Relaxed structures: YF3

One point defect at a time was put into YF3: F vacancy (next to 6 F and 3 Y); Li interstitial. The perfect cell has 24 atoms. Its lattice was held, and the atoms relaxed.

YF3 (P-3c1), relaxed in r2SCAN (our DFT code):
{"group": "P-3c1", "cell": {"a": 6.765, "c": 6.951}, "sites": [["F", "2a", 0, 0, 0.25], ["F", "4d", "1/3", "2/3", 0.1822], ["F", "12g", 0.0675, 0.3742, 0.9211], ["Y", "6f", 0, 0.3458, 0.25]]}

YF3 (P-3c1), relaxed in PBEsol (Quantum ESPRESSO):
{"group": "P-3c1", "cell": {"a": 6.731, "c": 6.923}, "sites": [["F", "2a", 0, 0, 0.25], ["F", "4d", "1/3", "2/3", 0.1824], ["F", "12g", 0.0679, 0.3745, 0.9212], ["Y", "6f", 0, 0.3459, 0.25]]}

YF3 (P-3c1), relaxed in LDA (our DFT code):
{"group": "P-3c1", "cell": {"a": 6.638, "c": 6.842}, "sites": [["F", "2a", 0, 0, 0.25], ["F", "4d", "1/3", "2/3", 0.1803], ["F", "12g", 0.0659, 0.3736, 0.9205], ["Y", "6f", 0, 0.3456, 0.25]]}

YF3 (P-3c1), relaxed in optPBE-vdW (VASP):
{"group": "P-3c1", "cell": {"a": 6.845, "c": 7.013}, "sites": [["F", "2a", 0, 0, 0.25], ["F", "4d", "1/3", "2/3", 0.1831], ["F", "12g", 0.0687, 0.3745, 0.9218], ["Y", "6f", 0, 0.3458, 0.25]]}

A neutral F vacancy (next to 6 F and 3 Y) in YF3 (P-3c1), 24-atom cell, spin-polarized, relaxed in r2SCAN (our DFT code):
{"group": "P321", "cell": {"a": 6.765, "c": 6.951}, "sites": [["F", "1b", 0, 0, 0.5], ["F", "2d", "1/3", "2/3", 0.4056], ["F", "2d", "1/3", "2/3", 0.9889], ["F", "6g", 0.0319, 0.7359, 0.1781], ["F", "6g", 0.072, 0.4093, 0.6725], ["Y", "3e", 0, 0.3117, 0], ["Y", "3f", 0, 0.6539, 0.5]]}

A neutral F vacancy (next to 6 F and 3 Y) in YF3 (P-3c1), 24-atom cell, spin-polarized, relaxed in PBEsol (Quantum ESPRESSO):
{"group": "P321", "cell": {"a": 6.731, "c": 6.923}, "sites": [["F", "1b", 0, 0, 0.5], ["F", "2d", "1/3", "2/3", 0.4057], ["F", "2d", "1/3", "2/3", 0.9906], ["F", "6g", 0.0309, 0.7388, 0.1784], ["F", "6g", 0.0721, 0.4108, 0.6728], ["Y", "3e", 0, 0.3112, 0], ["Y", "3f", 0, 0.6541, 0.5]]}

A neutral F vacancy (next to 6 F and 3 Y) in YF3 (P-3c1), 24-atom cell, spin-polarized, relaxed in LDA (our DFT code):
{"group": "P321", "cell": {"a": 6.638, "c": 6.842}, "sites": [["F", "1b", 0, 0, 0.5], ["F", "2d", "1/3", "2/3", 0.4045], ["F", "2d", "1/3", "2/3", 0.9878], ["F", "6g", 0.0301, 0.7343, 0.177], ["F", "6g", 0.071, 0.4077, 0.6719], ["Y", "3e", 0, 0.3132, 0], ["Y", "3f", 0, 0.6549, 0.5]]}

A neutral F vacancy (next to 6 F and 3 Y) in YF3 (P-3c1), 24-atom cell, spin-polarized, relaxed in optPBE-vdW (VASP):
{"group": "P321", "cell": {"a": 6.845, "c": 7.013}, "sites": [["F", "1b", 0, 0, 0.5], ["F", "2d", "1/3", "2/3", 0.405], ["F", "2d", "1/3", "2/3", 0.9919], ["F", "6g", 0.0318, 0.7409, 0.1794], ["F", "6g", 0.0731, 0.4127, 0.6735], ["Y", "3e", 0, 0.3112, 0], ["Y", "3f", 0, 0.6537, 0.5]]}

A neutral Li interstitial in YF3 (P-3c1), 24-atom cell, spin-polarized, relaxed in r2SCAN (our DFT code) (doubtful: the reference from which the result counts may be unsound):
{"group": "P3", "cell": {"a": 6.765, "c": 6.951}, "sites": [["F", "1a", 0, 0, 0.1899], ["F", "1a", 0, 0, 0.7524], ["F", "1b", "1/3", "2/3", 0.3718], ["F", "1b", "1/3", "2/3", 0.7898], ["F", "1c", "2/3", "1/3", 0.2491], ["F", "1c", "2/3", "1/3", 0.718], ["F", "3d", 0.0233, 0.3608, 0.5959], ["F", "3d", 0.0949, 0.6652, 0.0845], ["F", "3d", 0.3048, 0.2794, 0.4164], ["F", "3d", 0.3688, 0.1009, 0.9583], ["Li", "1c", "2/3", "1/3", 0.9909], ["Y", "3d", 0.0095, 0.673, 0.7429], ["Y", "3d", 0.0265, 0.3432, 0.2647]]}

A neutral Li interstitial in YF3 (P-3c1), 24-atom cell, spin-polarized, relaxed in PBEsol (Quantum ESPRESSO) (doubtful: the reference from which the result counts may be unsound):
{"group": "P3", "cell": {"a": 6.731, "c": 6.923}, "sites": [["F", "1a", 0, 0, 0.1885], ["F", "1a", 0, 0, 0.7478], ["F", "1b", "1/3", "2/3", 0.3705], ["F", "1b", "1/3", "2/3", 0.7918], ["F", "1c", "2/3", "1/3", 0.2513], ["F", "1c", "2/3", "1/3", 0.7179], ["F", "3d", 0.0245, 0.3636, 0.5957], ["F", "3d", 0.0931, 0.6635, 0.0851], ["F", "3d", 0.3021, 0.2769, 0.4176], ["F", "3d", 0.3658, 0.0993, 0.9574], ["Li", "1c", "2/3", "1/3", 0.992], ["Y", "3d", 0.01, 0.6732, 0.743], ["Y", "3d", 0.027, 0.3426, 0.2645]]}

A neutral Li interstitial in YF3 (P-3c1), 24-atom cell, spin-polarized, relaxed in LDA (our DFT code) (doubtful: the reference from which the result counts may be unsound):
{"group": "P3", "cell": {"a": 6.638, "c": 6.842}, "sites": [["F", "1a", 0, 0, 0.1939], ["F", "1a", 0, 0, 0.7535], ["F", "1b", "1/3", "2/3", 0.3737], ["F", "1b", "1/3", "2/3", 0.7897], ["F", "1c", "2/3", "1/3", 0.2479], ["F", "1c", "2/3", "1/3", 0.7153], ["F", "3d", 0.022, 0.3569, 0.5973], ["F", "3d", 0.0949, 0.6662, 0.0829], ["F", "3d", 0.3106, 0.2852, 0.4159], ["F", "3d", 0.3687, 0.0994, 0.957], ["Li", "1c", "2/3", "1/3", 0.99], ["Y", "3d", 0.009, 0.6724, 0.7434], ["Y", "3d", 0.0251, 0.3443, 0.2655]]}

A neutral Li interstitial in YF3 (P-3c1), 24-atom cell, spin-polarized, relaxed in optPBE-vdW (VASP) (doubtful: the reference from which the result counts may be unsound):
{"group": "P3", "cell": {"a": 6.845, "c": 7.013}, "sites": [["F", "1a", 0, 0, 0.1854], ["F", "1a", 0, 0, 0.7493], ["F", "1b", "1/3", "2/3", 0.37], ["F", "1b", "1/3", "2/3", 0.7922], ["F", "1c", "2/3", "1/3", 0.2524], ["F", "1c", "2/3", "1/3", 0.7173], ["F", "3d", 0.0253, 0.3654, 0.5951], ["F", "3d", 0.0933, 0.6642, 0.0853], ["F", "3d", 0.299, 0.2736, 0.418], ["F", "3d", 0.3681, 0.1006, 0.958], ["Li", "1c", "2/3", "1/3", 0.9925], ["Y", "3d", 0.0105, 0.6734, 0.7431], ["Y", "3d", 0.0274, 0.342, 0.2642]]}
